Relaxed structures: HfZrSbAs

Films of HfZrSbAs with (11-20) faces were cut to different thicknesses. Each has the bulk's composition, and bare surfaces. The in-plane lattice was held at the bulk's, and all atoms relaxed.

The (11-20) surface of HfZrSbAs (P-6m2), 3.9 Å film, relaxed in r2SCAN:
16
Lattice="13.2394 0 0 0 6.7918 0 0 0 14.9363" pbc="T T F"
Sb 6.62 2.264 5.842
Sb 0 2.267 5.904
As 3.382 5.659 6.322
As 9.858 5.659 6.322
Zr 1.705 0.567 7.466
Hf 4.995 0.565 7.468
Hf 8.244 0.565 7.468
Zr 11.534 0.567 7.466
Zr 1.705 3.962 7.471
Hf 4.995 3.961 7.469
Hf 8.244 3.961 7.469
Zr 11.534 3.962 7.471
As 3.382 2.263 8.614
As 9.858 2.263 8.614
Sb 0 5.663 9.032
Sb 6.62 5.66 9.094

The (11-20) surface of HfZrSbAs (P-6m2), 3.9 Å film, relaxed in PBEsol:
16
Lattice="13.1768 0 0 0 6.7077 0 0 0 14.9363" pbc="T T F"
Sb 6.588 2.231 5.826
Sb 0 2.243 5.905
As 3.362 5.589 6.327
As 9.815 5.589 6.327
Zr 1.69 0.561 7.464
Hf 4.982 0.556 7.47
Hf 8.195 0.556 7.47
Zr 11.486 0.561 7.464
Zr 1.69 3.915 7.472
Hf 4.982 3.91 7.466
Hf 8.195 3.91 7.466
Zr 11.486 3.915 7.472
As 3.362 2.235 8.61
As 9.815 2.235 8.61
Sb 0 5.596 9.032
Sb 6.588 5.585 9.11

The (11-20) surface of HfZrSbAs (P-6m2), 5.8 Å film, relaxed in r2SCAN:
24
Lattice="13.2394 0 0 0 6.7918 0 0 0 16.8727" pbc="T T F"
Sb 6.62 1.382 6.213
Sb 0 3.142 6.241
As 3.383 5.652 6.391
As 9.856 5.652 6.391
Zr 1.891 1.002 6.733
Zr 11.348 1.002 6.733
Hf 4.785 3.504 6.798
Hf 8.454 3.504 6.798
Hf 4.826 0.19 8.436
Hf 8.413 0.19 8.436
As 3.308 2.26 8.436
As 9.932 2.26 8.436
Zr 1.805 4.366 8.436
Zr 11.434 4.366 8.436
Sb 6.62 4.778 8.436
Sb 0 6.616 8.436
Zr 1.891 1.002 10.14
Zr 11.348 1.002 10.14
Hf 4.785 3.504 10.074
Hf 8.454 3.504 10.074
As 3.383 5.652 10.481
As 9.856 5.652 10.481
Sb 0 3.142 10.632
Sb 6.62 1.382 10.66

The (11-20) surface of HfZrSbAs (P-6m2), 5.8 Å film, relaxed in PBEsol:
24
Lattice="13.1768 0 0 0 6.7077 0 0 0 16.8727" pbc="T T F"
Sb 6.588 1.318 6.269
Sb 0 3.131 6.328
As 3.369 5.579 6.377
As 9.808 5.579 6.377
Zr 1.902 1.006 6.719
Zr 11.275 1.006 6.719
Hf 4.752 3.43 6.787
Hf 8.425 3.43 6.787
Hf 4.78 0.161 8.436
Hf 8.397 0.161 8.436
As 3.274 2.243 8.436
As 9.903 2.243 8.436
Zr 1.815 4.368 8.436
Zr 11.362 4.368 8.436
Sb 6.588 4.68 8.436
Sb 0 6.599 8.436
Hf 4.752 3.43 10.086
Hf 8.425 3.43 10.086
Zr 1.902 1.006 10.154
Zr 11.275 1.006 10.154
Sb 0 3.131 10.545
As 3.369 5.579 10.495
As 9.808 5.579 10.495
Sb 6.588 1.318 10.603

The (11-20) surface of HfZrSbAs (P-6m2), 7.7 Å film, relaxed in r2SCAN:
32
Lattice="13.2394 0 0 0 6.7918 0 0 0 18.809" pbc="T T F"
Sb 6.62 1.434 6.209
Sb 0 3.083 6.26
As 3.375 5.637 6.267
As 9.864 5.637 6.267
Zr 1.963 1.045 6.833
Zr 11.276 1.045 6.833
Hf 4.731 3.483 6.877
Hf 8.509 3.483 6.877
Hf 4.808 0.08 8.23
Hf 8.432 0.08 8.23
Zr 1.833 4.452 8.26
Zr 11.406 4.452 8.26
Sb 0 6.72 8.501
Sb 6.62 4.633 8.55
As 3.352 2.271 8.662
As 9.887 2.271 8.662
As 3.352 5.667 10.147
As 9.887 5.667 10.147
Sb 6.62 1.238 10.259
Sb 0 3.324 10.308
Zr 1.833 1.056 10.549
Zr 11.406 1.056 10.549
Hf 4.808 3.476 10.579
Hf 8.432 3.476 10.579
Hf 4.731 0.087 11.932
Hf 8.509 0.087 11.932
Zr 1.963 4.441 11.976
Zr 11.276 4.441 11.976
As 3.375 2.241 12.542
As 9.864 2.241 12.542
Sb 0 6.478 12.549
Sb 6.62 4.83 12.6

The (11-20) surface of HfZrSbAs (P-6m2), 7.7 Å film, relaxed in PBEsol:
32
Lattice="13.1768 0 0 0 6.7077 0 0 0 18.809" pbc="T T F"
Sb 6.588 1.388 6.279
Sb 0 3.062 6.344
As 3.351 5.569 6.266
As 9.826 5.569 6.266
Zr 1.962 1.043 6.853
Zr 11.215 1.043 6.853
Hf 4.7 3.429 6.89
Hf 8.477 3.429 6.89
Hf 4.772 0.062 8.24
Hf 8.405 0.062 8.24
Zr 1.834 4.416 8.27
Zr 11.343 4.416 8.27
Sb 0 6.657 8.525
Sb 6.588 4.559 8.572
As 3.33 2.244 8.675
As 9.847 2.244 8.675
As 3.33 5.597 10.134
As 9.847 5.597 10.134
Sb 6.588 1.205 10.237
Sb 0 3.303 10.284
Zr 1.834 1.063 10.539
Zr 11.343 1.063 10.539
Hf 4.772 3.416 10.569
Hf 8.405 3.416 10.569
Hf 4.7 0.075 11.919
Hf 8.477 0.075 11.919
Zr 1.962 4.396 11.956
Zr 11.215 4.396 11.956
As 3.351 2.215 12.543
As 9.826 2.215 12.543
Sb 6.588 4.742 12.53
Sb 0 6.416 12.465

The (11-20) surface of HfZrSbAs (P-6m2), 9.7 Å film, relaxed in r2SCAN:
40
Lattice="13.2394 0 0 0 6.7918 0 0 0 20.7454" pbc="T T F"
Sb 6.62 1.379 6.176
Sb 0 3.135 6.229
As 3.391 5.643 6.291
As 9.848 5.643 6.291
Zr 1.919 1.014 6.735
Zr 11.321 1.014 6.735
Hf 4.777 3.496 6.794
Hf 8.463 3.496 6.794
Hf 4.804 0.128 8.244
Hf 8.435 0.128 8.244
Zr 1.846 4.419 8.257
Zr 11.394 4.419 8.257
As 3.333 2.264 8.485
As 9.907 2.264 8.485
Sb 6.62 4.66 8.51
Sb 0 6.69 8.461
Zr 1.901 1.137 10.373
Sb 6.62 1.148 10.373
Zr 11.339 1.137 10.373
Sb 0 3.404 10.373
Hf 4.739 3.381 10.373
Hf 8.5 3.381 10.373
As 3.381 5.673 10.373
As 9.858 5.673 10.373
Sb 6.62 4.66 12.235
As 3.333 2.264 12.26
As 9.907 2.264 12.26
Sb 0 6.69 12.285
Hf 4.804 0.128 12.501
Hf 8.435 0.128 12.501
Zr 1.846 4.419 12.488
Zr 11.394 4.419 12.488
Zr 1.919 1.014 14.011
Zr 11.321 1.014 14.011
Hf 4.777 3.496 13.951
Hf 8.463 3.496 13.951
Sb 0 3.135 14.516
As 3.391 5.643 14.454
As 9.848 5.643 14.454
Sb 6.62 1.379 14.569

The (11-20) surface of HfZrSbAs (P-6m2), 9.7 Å film, relaxed in PBEsol:
40
Lattice="13.1768 0 0 0 6.7077 0 0 0 20.7454" pbc="T T F"
Sb 6.588 1.312 6.269
As 3.369 5.566 6.312
As 9.808 5.566 6.312
Sb 0 3.123 6.361
Zr 1.903 1.002 6.761
Zr 11.274 1.002 6.761
Hf 4.771 3.442 6.816
Hf 8.406 3.442 6.816
Hf 4.758 0.094 8.299
Hf 8.419 0.094 8.299
Zr 1.86 4.418 8.33
Zr 11.317 4.418 8.33
As 3.308 2.243 8.491
As 9.869 2.243 8.491
Sb 6.588 4.589 8.55
Sb 0 6.635 8.502
Zr 1.905 1.118 10.373
Sb 6.588 1.116 10.373
Zr 11.272 1.118 10.373
Hf 4.708 3.333 10.373
Hf 8.469 3.333 10.373
Sb 0 3.373 10.373
As 3.367 5.603 10.373
As 9.81 5.603 10.373
Sb 6.588 4.589 12.196
Sb 0 6.635 12.243
As 3.308 2.243 12.254
As 9.869 2.243 12.254
Hf 4.758 0.094 12.447
Hf 8.419 0.094 12.447
Zr 1.86 4.418 12.416
Zr 11.317 4.418 12.416
Hf 4.771 3.442 13.93
Hf 8.406 3.442 13.93
Zr 1.903 1.002 13.984
Zr 11.274 1.002 13.984
Sb 0 3.123 14.385
As 3.369 5.566 14.433
As 9.808 5.566 14.433
Sb 6.588 1.312 14.477
